Relaxed structures: SrMg11Ni

One point defect at a time was put into SrMg11Ni: Mg vacancy (next to 10 Mg); Ni interstitial; N interstitial. The perfect cell has 26 atoms. Its lattice was held, and the atoms relaxed.

SrMg11Ni (P-1), relaxed in r2SCAN (our DFT code):
{"group": "P-1", "cell": {"a": 5.688, "b": 7.755, "c": 7.762, "alpha": 82.82, "beta": 70.07, "gamma": 68.49}, "sites": [["Mg", "1b", 0, 0, 0.5], ["Mg", "1c", 0, 0.5, 0], ["Mg", "1e", 0.5, 0.5, 0], ["Mg", "2i", 0.018, 0.3413, 0.6364], ["Mg", "2i", 0.299, 0.2096, 0.2322], ["Mg", "2i", 0.3594, 0.6589, 0.6364], ["Mg", "2i", 0.4919, 0.209, 0.7678], ["Ni", "1f", 0.5, 0, 0.5], ["Sr", "1a", 0, 0, 0]]}

SrMg11Ni (P-1), relaxed in PBEsol (our DFT code):
{"group": "P-1", "cell": {"a": 5.671, "b": 7.72, "c": 7.722, "alpha": 82.78, "beta": 68.46, "gamma": 69.99}, "sites": [["Mg", "1b", 0, 0, 0.5], ["Mg", "1c", 0, 0.5, 0], ["Mg", "1f", 0.5, 0, 0.5], ["Mg", "2i", 0.0199, 0.6364, 0.3394], ["Mg", "2i", 0.3006, 0.2304, 0.2082], ["Mg", "2i", 0.3596, 0.6364, 0.6607], ["Mg", "2i", 0.4918, 0.7695, 0.2078], ["Ni", "1e", 0.5, 0.5, 0], ["Sr", "1a", 0, 0, 0]]}

SrMg11Ni (P-1), relaxed in vdW-DF2 (VASP):
{"group": "P-1", "cell": {"a": 5.732, "b": 7.778, "c": 7.808, "alpha": 82.87, "beta": 68.47, "gamma": 70.24}, "sites": [["Mg", "1b", 0, 0, 0.5], ["Mg", "1c", 0, 0.5, 0], ["Mg", "1f", 0.5, 0, 0.5], ["Mg", "2i", 0.0123, 0.6381, 0.343], ["Mg", "2i", 0.2988, 0.2318, 0.21], ["Mg", "2i", 0.3554, 0.6382, 0.6571], ["Mg", "2i", 0.4919, 0.768, 0.2098], ["Ni", "1e", 0.5, 0.5, 0], ["Sr", "1a", 0, 0, 0]]}

A neutral Mg vacancy (next to 10 Mg) in SrMg11Ni (P-1), 26-atom cell, relaxed in r2SCAN (our DFT code):
25
Lattice="-2.8439 -7.2147 0.016 -3.0834 0 -7.2802 8.2922 0 -7.344" pbc="T T T"
Mg 2.466 -4.762 -11.899
Mg 5.383 -2.427 -11.902
Mg 3.89 -0.004 -10.919
Mg -0.412 -4.738 -9.931
Mg 2.5 -2.48 -9.938
Mg -3.084 -5.669 -8.969
Mg 2.676 -5.715 -8.957
Mg 5.546 -1.556 -8.968
Mg -0.207 -1.508 -8.993
Mg 4.244 -3.699 -7.306
Mg 1.182 -3.607 -7.304
Mg -1.879 -3.515 -7.302
Sr 2.604 0 -7.312
Mg -0.311 -1.5 -5.651
Mg -3.182 -5.659 -5.64
Mg 2.572 -5.706 -5.615
Mg 5.449 -1.546 -5.639
Mg -0.135 -4.735 -4.67
Mg 2.777 -2.477 -4.678
Mg -1.525 -7.211 -3.689
Ni 4.146 0 -3.672
Ni -1.542 0 -3.64
Mg -3.018 -4.788 -2.706
Mg -0.101 -2.452 -2.71
Sr 0 0 0

A neutral Mg vacancy (next to 10 Mg) in SrMg11Ni (P-1), 26-atom cell, relaxed in PBEsol (our DFT code):
25
Lattice="-2.8353 -7.1828 0.0166 -3.0722 0 -7.2359 8.2692 0 -7.3024" pbc="T T T"
Mg 2.472 -4.756 -11.828
Mg 5.365 -2.405 -11.836
Mg 3.877 -0.006 -10.847
Mg -0.418 -4.727 -9.868
Mg 2.49 -2.463 -9.875
Mg 2.673 -5.7 -8.893
Mg -3.083 -5.645 -8.901
Mg -0.2 -1.49 -8.932
Mg 5.537 -1.548 -8.899
Mg 4.256 -3.704 -7.258
Mg 1.181 -3.591 -7.261
Mg -1.894 -3.478 -7.263
Sr 2.599 0 -7.269
Mg 2.562 -5.693 -5.59
Mg -3.176 -5.635 -5.623
Mg -0.311 -1.482 -5.629
Mg 5.445 -1.538 -5.62
Mg 2.78 -2.455 -4.653
Mg -0.128 -4.72 -4.646
Mg -1.516 -7.177 -3.675
Ni 4.135 0 -3.651
Ni -1.536 0 -3.618
Mg -3.004 -4.778 -2.686
Mg -0.11 -2.427 -2.694
Sr 0 0 0

A neutral Mg vacancy (next to 10 Mg) in SrMg11Ni (P-1), 26-atom cell, relaxed in vdW-DF2 (VASP):
25
Lattice="-2.8659 -7.2626 0.0091 -3.125 0 -7.3101 8.3384 0 -7.3463" pbc="T T T"
Mg 2.442 -4.782 -11.953
Mg 5.364 -2.461 -11.949
Mg 3.888 -0.011 -10.945
Mg -0.413 -4.756 -9.953
Mg 2.509 -2.515 -9.957
Mg -3.132 -5.697 -8.99
Mg 2.669 -5.743 -8.983
Mg 5.556 -1.57 -8.976
Mg -0.232 -1.525 -9.019
Mg 4.248 -3.726 -7.318
Mg 1.174 -3.631 -7.324
Mg -1.9 -3.537 -7.33
Sr 2.607 0 -7.328
Mg -3.208 -5.692 -5.671
Mg 5.48 -1.566 -5.657
Mg -0.321 -1.519 -5.665
Mg 2.579 -5.738 -5.629
Mg -0.161 -4.748 -4.69
Mg 2.761 -2.507 -4.694
Mg -1.54 -7.252 -3.703
Ni -1.563 0 -3.655
Ni 4.169 0 -3.673
Mg -3.016 -4.801 -2.698
Mg -0.094 -2.481 -2.695
Sr 0 0 0

A neutral Ni interstitial in SrMg11Ni (P-1), 26-atom cell, relaxed in r2SCAN (our DFT code):
27
Lattice="-2.8439 -7.2147 0.016 -3.0834 0 -7.2802 8.2922 0 -7.344" pbc="T T T"
Mg 2.284 -4.69 -12.074
Mg 5.098 -2.507 -12.02
Ni 3.054 -7.199 -11.649
Mg 0.748 -7.206 -10.801
Mg 2.405 -2.531 -9.985
Mg -0.388 -4.661 -9.905
Mg 2.762 -5.699 -9.187
Mg 5.606 -1.481 -9.179
Mg -2.987 -5.723 -8.938
Mg -0.18 -1.506 -8.943
Mg 4.014 -3.527 -7.452
Mg 1.182 -3.607 -7.304
Sr 2.604 0 -7.312
Mg -1.649 -3.688 -7.156
Mg 2.544 -5.708 -5.665
Mg 5.352 -1.491 -5.67
Mg -3.241 -5.734 -5.43
Mg -0.397 -1.516 -5.421
Mg 2.752 -2.553 -4.703
Mg -0.041 -4.683 -4.624
Mg 1.617 -0.009 -3.808
Ni 4.146 0 -3.672
Ni -0.69 -0.016 -2.959
Mg -2.734 -4.708 -2.588
Mg 0.081 -2.524 -2.535
Mg -1.422 -3.607 0.008
Sr 0 0 0

A neutral Ni interstitial in SrMg11Ni (P-1), 26-atom cell, relaxed in PBEsol (our DFT code):
27
Lattice="-2.8353 -7.1828 0.0166 -3.0722 0 -7.2359 8.2692 0 -7.3024" pbc="T T T"
Mg 2.264 -4.673 -12.015
Mg 5.066 -2.493 -11.952
Ni 3.036 -7.169 -11.586
Mg 0.74 -7.173 -10.721
Mg 2.381 -2.514 -9.931
Mg -0.39 -4.643 -9.841
Mg 2.771 -5.676 -9.143
Mg 5.607 -1.468 -9.132
Mg -2.971 -5.709 -8.868
Mg -0.177 -1.488 -8.869
Mg 4.002 -3.501 -7.425
Mg 1.181 -3.591 -7.261
Sr 2.599 0 -7.269
Mg -1.64 -3.682 -7.097
Mg 2.539 -5.694 -5.652
Mg 5.332 -1.474 -5.653
Mg -3.245 -5.715 -5.39
Mg -0.41 -1.507 -5.379
Mg 2.752 -2.54 -4.68
Mg -0.019 -4.669 -4.59
Mg 1.622 -0.009 -3.8
Ni 4.135 0 -3.651
Ni -0.674 -0.014 -2.935
Mg -2.704 -4.689 -2.569
Mg 0.097 -2.51 -2.507
Mg -1.418 -3.591 0.008
Sr 0 0 0

A neutral Ni interstitial in SrMg11Ni (P-1), 26-atom cell, relaxed in vdW-DF2 (VASP):
27
Lattice="-2.8659 -7.2626 0.0091 -3.125 0 -7.3101 8.3384 0 -7.3463" pbc="T T T"
Mg 2.234 -4.711 -12.121
Mg 5.075 -2.546 -12.055
Ni 3.03 -7.248 -11.715
Mg 0.717 -7.26 -10.807
Mg 2.419 -2.58 -10
Mg -0.385 -4.67 -9.918
Mg 2.754 -5.733 -9.202
Mg 5.621 -1.509 -9.191
Mg -3.019 -5.75 -8.968
Mg -0.185 -1.514 -8.965
Mg 4.026 -3.559 -7.465
Mg 1.174 -3.631 -7.324
Sr 2.607 0 -7.328
Mg -1.678 -3.703 -7.183
Mg 2.533 -5.749 -5.682
Mg 5.366 -1.512 -5.679
Mg -3.274 -5.754 -5.457
Mg -0.406 -1.53 -5.446
Mg 2.732 -2.593 -4.729
Mg -0.072 -4.683 -4.648
Mg 1.63 -0.003 -3.84
Ni 4.169 0 -3.673
Ni -0.683 -0.015 -2.932
Mg -2.728 -4.716 -2.592
Mg 0.113 -2.552 -2.526
Mg -1.433 -3.631 0.005
Sr 0 0 0

A neutral N interstitial in SrMg11Ni (P-1), 26-atom cell, relaxed in r2SCAN (our DFT code):
27
Lattice="-2.8439 -7.2147 0.016 -3.0834 0 -7.2802 8.2922 0 -7.344" pbc="T T T"
Mg 2.498 -4.745 -11.953
Mg 3.887 0 -10.969
Mg 2.432 -2.47 -9.968
Mg -0.435 -4.77 -9.948
Mg 2.653 -5.716 -9.003
Mg 5.462 -1.497 -9.009
Mg -0.191 -1.412 -8.85
Mg -3.052 -5.798 -8.829
Sr -5.814 -7.198 -7.269
Mg 1.147 -3.703 -7.319
Mg -1.681 -3.607 -7.289
Mg 4.007 -3.607 -7.321
Mg 6.866 -3.511 -7.323
N -0.259 0 -7.297
Sr 2.452 -0.016 -7.309
Mg -3.171 -5.802 -5.728
Mg -0.31 -1.417 -5.749
Mg 2.551 -5.717 -5.632
Mg 5.361 -1.499 -5.638
Mg -0.1 -4.785 -4.598
Mg 2.717 -2.452 -4.608
Mg -2.927 -2.445 -4.629
Mg 1.282 0 -3.657
Ni 4.078 -0.006 -3.723
Ni -4.357 -7.208 -3.575
Mg -2.996 -4.762 -2.69
Mg -0.179 -2.43 -2.699

A neutral N interstitial in SrMg11Ni (P-1), 26-atom cell, relaxed in PBEsol (our DFT code):
27
Lattice="-2.8353 -7.1828 0.0166 -3.0722 0 -7.2359 8.2692 0 -7.3024" pbc="T T T"
Mg 2.495 -4.736 -11.881
Mg 5.354 -2.42 -11.898
Ni 3.916 -7.178 -10.857
Mg 3.878 0 -10.905
Mg -0.433 -4.763 -9.894
Mg 2.426 -2.446 -9.911
Mg 2.651 -5.698 -8.938
Mg 5.451 -1.48 -8.94
Mg -3.04 -5.765 -8.788
Mg -0.188 -1.414 -8.813
Mg 1.146 -3.677 -7.279
Mg 3.997 -3.591 -7.278
Mg 6.847 -3.505 -7.278
N -0.257 0 -7.253
Sr 2.428 -0.016 -7.267
Sr -5.777 -7.167 -7.223
Mg -1.674 -3.592 -7.245
Mg -3.16 -5.769 -5.677
Mg -0.308 -1.418 -5.702
Mg 2.542 -5.703 -5.617
Mg 5.342 -1.485 -5.618
Mg -0.097 -4.772 -4.579
Mg 2.71 -2.434 -4.592
Ni 4.078 -0.005 -3.699
Mg 1.28 0 -3.635
Mg -2.986 -4.749 -2.662
Mg -0.179 -2.41 -2.675

A neutral N interstitial in SrMg11Ni (P-1), 26-atom cell, relaxed in vdW-DF2 (VASP):
27
Lattice="-2.8659 -7.2626 0.0091 -3.125 0 -7.3101 8.3384 0 -7.3463" pbc="T T T"
Mg 2.464 -4.761 -11.998
Mg 5.364 -2.474 -12.006
Mg 3.89 0 -10.993
Mg -0.449 -4.789 -9.971
Mg 2.45 -2.502 -9.979
Mg 2.646 -5.74 -9.032
Mg 5.477 -1.512 -9.022
Mg -3.1 -5.822 -8.867
Mg -0.217 -1.437 -8.886
Sr -5.913 -7.246 -7.306
Mg 1.138 -3.728 -7.337
Mg -1.712 -3.631 -7.315
Mg 4.02 -3.631 -7.334
Mg 6.901 -3.535 -7.33
N -0.279 0 -7.32
Sr 2.489 -0.016 -7.325
Mg -0.324 -1.441 -5.764
Mg -3.207 -5.826 -5.745
Mg 2.562 -5.75 -5.645
Mg 5.394 -1.522 -5.635
Mg -0.13 -4.804 -4.625
Mg 2.695 -2.485 -4.634
Mg 1.283 0 -3.665
Ni 4.088 -0.012 -3.733
Ni -4.387 -7.251 -3.588
Mg -2.994 -4.777 -2.686
Mg -0.169 -2.458 -2.696
